Relaxed structures: Ti3CS

One point defect at a time was put into Ti3CS: C vacancy; O interstitial. The perfect cell has 30 atoms. Its lattice was held, and the atoms relaxed.

Ti3CS (Cmcm), relaxed in r2SCAN:
{"group": "Cmcm", "cell": {"a": 3.18, "b": 10.308, "c": 7.874}, "sites": [["C", "4a", 0, 0, 0], ["S", "4c", 0, 0.2584, 0.75], ["Ti", "4c", 0, 0.0643, 0.25], ["Ti", "8f", 0, 0.368, 0.0597]]}

Ti3CS (Cmcm), relaxed in PBEsol:
{"group": "Cmcm", "cell": {"a": 3.157, "b": 10.147, "c": 7.83}, "sites": [["C", "4a", 0, 0, 0], ["S", "4c", 0, 0.2565, 0.75], ["Ti", "4c", 0, 0.065, 0.25], ["Ti", "8f", 0, 0.3672, 0.0587]]}

Ti3CS (Cmcm), relaxed in r2SCAN+D3(BJ)-ATM:
{"group": "Cmcm", "cell": {"a": 3.17, "b": 10.25, "c": 7.852}, "sites": [["C", "4a", 0, 0, 0], ["S", "4c", 0, 0.2581, 0.75], ["Ti", "4c", 0, 0.0642, 0.25], ["Ti", "8f", 0, 0.3675, 0.0595]]}

A neutral C vacancy in Ti3CS (Cmcm), 30-atom cell, relaxed in r2SCAN:
{"group": "C2/m", "cell": {"a": 10.308, "b": 9.541, "c": 7.874, "beta": 90.0}, "sites": [["C", "2c", 0, 0, 0.5], ["C", "4g", 0, 0.3355, 0], ["C", "4h", 0, 0.3341, 0.5], ["S", "4i", 0.2488, 0.5, 0.2465], ["S", "8j", 0.239, 0.1655, 0.2497], ["Ti", "4i", 0.0547, 0, 0.2405], ["Ti", "4i", 0.1332, 0.5, 0.5599], ["Ti", "4i", 0.1336, 0.5, 0.9393], ["Ti", "8j", 0.0645, 0.3345, 0.2496], ["Ti", "8j", 0.1324, 0.1681, 0.5552], ["Ti", "8j", 0.1377, 0.1766, 0.941]]}

A neutral C vacancy in Ti3CS (Cmcm), 30-atom cell, relaxed in PBEsol:
{"group": "C2/m", "cell": {"a": 10.147, "b": 9.471, "c": 7.83, "beta": 90.0}, "sites": [["C", "2c", 0, 0, 0.5], ["C", "4g", 0, 0.3353, 0], ["C", "4h", 0, 0.3342, 0.5], ["S", "4i", 0.2489, 0, 0.7546], ["S", "8j", 0.2405, 0.1655, 0.2494], ["Ti", "4i", 0.0552, 0, 0.241], ["Ti", "4i", 0.1341, 0.5, 0.559], ["Ti", "4i", 0.1344, 0.5, 0.9401], ["Ti", "8j", 0.0651, 0.3348, 0.2496], ["Ti", "8j", 0.1332, 0.1682, 0.5549], ["Ti", "8j", 0.1383, 0.1765, 0.9418]]}

A neutral C vacancy in Ti3CS (Cmcm), 30-atom cell, relaxed in r2SCAN+D3(BJ)-ATM:
{"group": "C2/m", "cell": {"a": 10.25, "b": 9.51, "c": 7.852, "beta": 90.0}, "sites": [["C", "2c", 0, 0, 0.5], ["C", "4g", 0, 0.3355, 0], ["C", "4h", 0, 0.3341, 0.5], ["S", "4i", 0.2492, 0.5, 0.2466], ["S", "8j", 0.2392, 0.1655, 0.2497], ["Ti", "4i", 0.0542, 0, 0.2397], ["Ti", "4i", 0.1337, 0.5, 0.5596], ["Ti", "4i", 0.1341, 0.5, 0.9395], ["Ti", "8j", 0.0644, 0.3345, 0.2496], ["Ti", "8j", 0.1328, 0.1681, 0.555], ["Ti", "8j", 0.1379, 0.1763, 0.9412]]}

A neutral O interstitial in Ti3CS (Cmcm), 30-atom cell, relaxed in r2SCAN:
{"group": "Amm2", "cell": {"a": 7.874, "b": 9.541, "c": 10.308}, "sites": [["C", "4c", 0.2496, 0, 0.6638], ["C", "8f", 0.255, 0.1683, 0.1658], ["O", "2a", 0, 0, 0.1225], ["S", "2a", 0, 0, 0.4062], ["S", "2b", 0.5, 0, 0.9196], ["S", "4d", 0, 0.1693, 0.9022], ["S", "4e", 0.5, 0.1664, 0.4234], ["Ti", "2a", 0, 0, 0.7267], ["Ti", "2b", 0.5, 0, 0.601], ["Ti", "4c", 0.2066, 0, 0.031], ["Ti", "4c", 0.3173, 0, 0.2983], ["Ti", "4d", 0, 0.1699, 0.2245], ["Ti", "4e", 0.5, 0.1664, 0.0965], ["Ti", "8f", 0.1911, 0.1668, 0.5325], ["Ti", "8f", 0.3104, 0.1668, 0.7962]]}

A neutral O interstitial in Ti3CS (Cmcm), 30-atom cell, relaxed in PBEsol:
{"group": "Amm2", "cell": {"a": 7.83, "b": 9.471, "c": 10.147}, "sites": [["C", "4c", 0.2495, 0, 0.6638], ["C", "8f", 0.2549, 0.168, 0.1659], ["O", "2a", 0, 0, 0.1222], ["S", "2a", 0, 0, 0.4085], ["S", "2b", 0.5, 0, 0.9169], ["S", "4d", 0, 0.1692, 0.904], ["S", "4e", 0.5, 0.1665, 0.4215], ["Ti", "2a", 0, 0, 0.7277], ["Ti", "2b", 0.5, 0, 0.6004], ["Ti", "4c", 0.2065, 0, 0.0302], ["Ti", "4c", 0.3158, 0, 0.2992], ["Ti", "4d", 0, 0.1691, 0.2261], ["Ti", "4e", 0.5, 0.1662, 0.0954], ["Ti", "8f", 0.1918, 0.167, 0.5318], ["Ti", "8f", 0.3091, 0.167, 0.7969]]}

A neutral O interstitial in Ti3CS (Cmcm), 30-atom cell, relaxed in r2SCAN+D3(BJ)-ATM:
{"group": "Amm2", "cell": {"a": 7.852, "b": 9.51, "c": 10.25}, "sites": [["C", "4c", 0.2495, 0, 0.6637], ["C", "8f", 0.2549, 0.1683, 0.1659], ["O", "2a", 0, 0, 0.1226], ["S", "2a", 0, 0, 0.4065], ["S", "2b", 0.5, 0, 0.9191], ["S", "4d", 0, 0.1691, 0.9026], ["S", "4e", 0.5, 0.1665, 0.4231], ["Ti", "2a", 0, 0, 0.7266], ["Ti", "2b", 0.5, 0, 0.6012], ["Ti", "4c", 0.2065, 0, 0.0304], ["Ti", "4c", 0.3168, 0, 0.2987], ["Ti", "4d", 0, 0.1701, 0.2248], ["Ti", "4e", 0.5, 0.1663, 0.0966], ["Ti", "8f", 0.1912, 0.1669, 0.532], ["Ti", "8f", 0.3101, 0.1668, 0.7967]]}
